Relaxed structures: PtAgCuIn

The amount of Zn in PtAgCuIn was varied, by putting it in place of one Pt atom in cells of 32 and 16 atoms. In each cell the atoms and the lattice relaxed.

PtAgCuIn (Pmmm), relaxed in r2SCAN (VASP):
{"group": "Pmmm", "cell": {"a": 3.923, "b": 3.95, "c": 4.162}, "sites": [["Ag", "1d", 0.5, 0, 0.5], ["Cu", "1g", 0, 0.5, 0.5], ["In", "1a", 0, 0, 0], ["Pt", "1f", 0.5, 0.5, 0]]}

PtAgCuIn (Pmmm), relaxed in vdW-DF-cx (SIESTA):
{"group": "Pmmm", "cell": {"a": 3.918, "b": 3.974, "c": 4.147}, "sites": [["Ag", "1g", 0, 0.5, 0.5], ["Cu", "1d", 0.5, 0, 0.5], ["In", "1a", 0, 0, 0], ["Pt", "1f", 0.5, 0.5, 0]]}

Zn substituting for Pt in PtAgCuIn (Pmmm), 12.5% Zn, relaxed in r2SCAN (VASP):
{"group": "Fmmm", "cell": {"a": 8.346, "b": 15.708, "c": 15.786}, "sites": [["Ag", "16k", 0.25, 0.1259, 0.25], ["Ag", "16o", 0.2452, 0.1216, 0.5], ["Cu", "16j", 0.25, 0.25, 0.1229], ["Cu", "16n", 0.2499, 0, 0.1275], ["In", "16m", 0, 0.1246, 0.1244], ["In", "16m", 0, 0.1272, 0.3733], ["Pt", "4a", 0, 0, 0], ["Pt", "8c", 0, 0.25, 0.25], ["Pt", "8h", 0, 0.2497, 0], ["Pt", "8i", 0, 0, 0.2516], ["Zn", "4b", 0, 0, 0.5]]}

Zn substituting for Pt in PtAgCuIn (Pmmm), 12.5% Zn, relaxed in PBEsol (VASP):
{"group": "Fmmm", "cell": {"a": 8.216, "b": 15.61, "c": 15.747}, "sites": [["Ag", "16k", 0.25, 0.1258, 0.25], ["Ag", "16o", 0.2454, 0.1219, 0], ["Cu", "16j", 0.25, 0.25, 0.1231], ["Cu", "16n", 0.2494, 0, 0.3725], ["In", "16m", 0, 0.1247, 0.3755], ["In", "16m", 0, 0.127, 0.1266], ["Pt", "4b", 0, 0, 0.5], ["Pt", "8c", 0, 0.25, 0.25], ["Pt", "8h", 0, 0.2498, 0.5], ["Pt", "8i", 0, 0, 0.2484], ["Zn", "4a", 0, 0, 0]]}

Zn substituting for Pt in PtAgCuIn (Pmmm), 12.5% Zn, relaxed in vdW-DF-cx (SIESTA):
{"group": "Fmmm", "cell": {"a": 8.309, "b": 15.667, "c": 15.902}, "sites": [["Ag", "16k", 0.25, 0.1261, 0.25], ["Ag", "16o", 0.2452, 0.1215, 0.5], ["Cu", "16j", 0.25, 0.25, 0.1229], ["Cu", "16n", 0.2488, 0, 0.3727], ["In", "16m", 0, 0.1246, 0.1244], ["In", "16m", 0, 0.1268, 0.3734], ["Pt", "4a", 0, 0, 0], ["Pt", "8c", 0, 0.25, 0.25], ["Pt", "8h", 0, 0.2495, 0], ["Pt", "8i", 0, 0, 0.2507], ["Zn", "4b", 0, 0, 0.5]]}

Zn substituting for Pt in PtAgCuIn (Pmmm), 25% Zn, relaxed in r2SCAN (VASP):
{"group": "Immm", "cell": {"a": 7.688, "b": 8.144, "c": 8.28}, "sites": [["Ag", "8m", 0.2375, 0, 0.2593], ["Cu", "8l", 0, 0.2638, 0.255], ["In", "8n", 0.2446, 0.2429, 0], ["Pt", "2a", 0, 0, 0], ["Pt", "2b", 0, 0.5, 0.5], ["Pt", "2d", 0, 0.5, 0], ["Zn", "2c", 0, 0, 0.5]]}

Zn substituting for Pt in PtAgCuIn (Pmmm), 25% Zn, relaxed in PBEsol (VASP) (doubtful: it relaxed to a cell whose proportions differ from the given one's by over 8%):
{"group": "Immm", "cell": {"a": 7.711, "b": 8.073, "c": 8.123}, "sites": [["Ag", "8m", 0.2398, 0, 0.2587], ["Cu", "8l", 0, 0.2612, 0.2541], ["In", "8n", 0.2453, 0.2431, 0], ["Pt", "2a", 0, 0, 0], ["Pt", "2b", 0, 0.5, 0.5], ["Pt", "2d", 0, 0.5, 0], ["Zn", "2c", 0, 0, 0.5]]}

Zn substituting for Pt in PtAgCuIn (Pmmm), 25% Zn, relaxed in vdW-DF-cx (SIESTA):
{"group": "Immm", "cell": {"a": 7.709, "b": 8.153, "c": 8.239}, "sites": [["Ag", "8m", 0.2391, 0, 0.2582], ["Cu", "8l", 0, 0.2607, 0.2553], ["In", "8n", 0.245, 0.2438, 0], ["Pt", "2a", 0, 0, 0], ["Pt", "2b", 0, 0.5, 0.5], ["Pt", "2d", 0, 0.5, 0], ["Zn", "2c", 0, 0, 0.5]]}
